Crystal record: Nb4Cu (C2/m)

This crystal was derived from Nb4Pd (C2/m) by replacing Pd by Cu.

Method
r2SCAN: meta-GGA DFT, gave the structure
HSE06: hybrid DFT, relaxed for itself
PBEsol: plane-wave DFT, relaxed for itself
MACE-MPA-0: machine-learned potential, relaxed for itself

Computing times, on virtual CPUs of a shared AMD EPYC server
Method | k-points | One run
r2SCAN | 9×9×14 | 2 min on 1 CPU
PBEsol | 9×9×14 | 72 s on 1 CPU
r2SCAN (second run) | 9×9×14 | 80 s on 1 CPU
HSE06 | 7×7×11 | 51 s on 6 CPUs
MACE-MPA-0 | n/a | under 1 s on 1 CPU
One run is the wall time to compute the 5-atom cell from scratch, at fixed geometry with those k-points, plus any analysis of its bands, orbitals and charges, which differs between methods.

HSE06 tends to make a metal's bands too wide and its moments too large, so a GGA is often nearer to measurement. The density of states is a broadened average over interpolated bands, and can be 20% or more from the value at the Fermi level itself.

Structure
data_Nb4Cu
_symmetry_space_group_name_H-M 'C2/m'
_symmetry_Int_Tables_number 12
_cell_length_a 13.464
_cell_length_b 4.725
_cell_length_c 2.68
_cell_angle_alpha 90
_cell_angle_beta 97.24
_cell_angle_gamma 90
loop_
_atom_site_label
_atom_site_fract_x
_atom_site_fract_y
_atom_site_fract_z
Nb1 0.7994 0 0.1857
Nb2 0.5976 0 0.4017
Cu1 0 0 0

Stability
At 0 K, r2SCAN finds no imaginary vibration at the zone centre. In r2SCAN it is unstable against its elements.

Properties
Property | r2SCAN | HSE06 | PBEsol | MACE-MPA-0
Formation energy (eV/atom) | 0.113 | 0.128 | 0.108 | 0.084
Volume per atom (Å³) | 16.91 | 16.93 | 16.46 | 17.19
Bulk modulus (GPa) | n/a | n/a | 172 | 162
Density of states at E_F (states/eV per atom) | 0.96 | 0.77 | 0.98 | n/a
Shear modulus (GPa) | n/a | n/a | 48 | 45
Debye temperature from elasticity (K) | n/a | n/a | 309 | 302
Highest phonon at Γ (cm⁻¹) | 209 | 217 | 212 | 197

It has no band gap in r2SCAN, and the states at the Fermi level are mainly Nb d. It has none in HSE06 either.